Computed properties of Ca3MgTe8 (R-3)

This crystal was derived from MgTe2 (Pa-3) by replacing 75% of the Mg by Ca in an ordered pattern.

How was it computed?
VASP relaxed the cell in r2SCAN, with PBE PAW potentials (Mg, Ca_sv, Te), a 450 eV cutoff, Gaussian smearing of 0.02 eV. That geometry also served for the hybrid PBE0@PBE (GPAW). A copy was also relaxed with PBEsol (GPAW).

Computing times, on virtual CPUs of a shared server
Method | k-points | One run
r2SCAN (VASP) | 4×4×4 | not given
PBEsol (GPAW) | 4×4×4 | 3.8 min on 2 CPUs
PBE0@PBE (GPAW) | 2×2×2 | 1.8 min on 4 CPUs
One run is the wall time to compute the 12-atom cell from scratch, at fixed geometry with those k-points, plus any analysis of its bands, orbitals and charges, which differs between methods.

Spin-orbit coupling is left out of the properties listed below, though the crystal holds Te.

What does the calculation predict?
Band gap (eV): r2SCAN gives 1.99, PBE0@PBE gives 3.11, PBEsol gives 1.58
Formation energy (eV/atom): r2SCAN gives −1.080, PBEsol gives −0.873
Volume per atom (Å³): r2SCAN gives 34.44, PBEsol gives 32.86
Harmonic-mean hole mass (m_e): PBEsol gives 0.78

In r2SCAN the gap is nearly direct; the valence edge is mainly Te p; the conduction edge is mainly Te p.

What is known of its stability?
At 0 K, the machine-learned potential SevenNet-0 finds a vibration that is very soft or unstable. Its r2SCAN energy of mixing from MgTe2 and CaTe2 in the Pa-3 structure is +6 meV/atom.

Where are the atoms?
The crystal is trigonal (R-3). Its primitive cell in POSCAR format:
Ca3MgTe8
1.0
-5.2126 3.0095 4.3908
-0.11 -6.0825 4.301
5.2126 3.1365 4.301
Ca Mg Te
3 1 8
Direct
0 0 0
0.5 0 0.5
0 0.5 0.5
0.5 0.5 0
0.4081 0.3977 0.3746
0.1254 0.5919 0.8977
0.8905 0.1095 0.6095
0.6023 0.8746 0.0919
0.5919 0.6023 0.6254
0.8746 0.4081 0.1023
0.1095 0.8905 0.3905
0.3977 0.1254 0.9081

Ca has 6 Te at 3.16 to 3.23 Å; Mg has 6 Te at 2.98 Å.